Relaxed structures: LaScO3

In LaScO3, every Sc atom was replaced by Al, Ti or Y. Each began in the structure of LaScO3, and the atoms and the lattice relaxed within its symmetry.

LaAlO3 (P3m1), unstable to distortion according to a learned potential, relaxed in PBEsol (Quantum ESPRESSO):
{"group": "P3m1", "cell": {"a": 3.531, "c": 6.052}, "sites": [["Al", "1b", "1/3", "2/3", 0.6924], ["La", "1a", 0, 0, 0.1903], ["O", "1a", 0, 0, 0.7117], ["O", "1b", "1/3", "2/3", 0.3998], ["O", "1c", "2/3", "1/3", 0.0058]]}

LaTiO3 (P3m1), spin-polarized, unstable to distortion according to a learned potential, relaxed in PBEsol (Quantum ESPRESSO):
{"group": "P3m1", "cell": {"a": 3.629, "c": 5.645}, "sites": [["La", "1a", 0, 0, 0.2077], ["O", "1a", 0, 0, 0.6939], ["O", "1b", "1/3", "2/3", 0.3866], ["O", "1c", "2/3", "1/3", 0.9834], ["Ti", "1b", "1/3", "2/3", 0.7284]]}

LaTiO3 (P3m1), held on the lattice of LaScO3, spin-polarized, relaxed in PBEsol (Quantum ESPRESSO):
{"group": "P3m1", "cell": {"a": 3.68, "c": 5.784}, "sites": [["La", "1a", 0, 0, 0.2051], ["O", "1a", 0, 0, 0.6945], ["O", "1b", "1/3", "2/3", 0.3858], ["O", "1c", "2/3", "1/3", 0.9958], ["Ti", "1b", "1/3", "2/3", 0.7187]]}
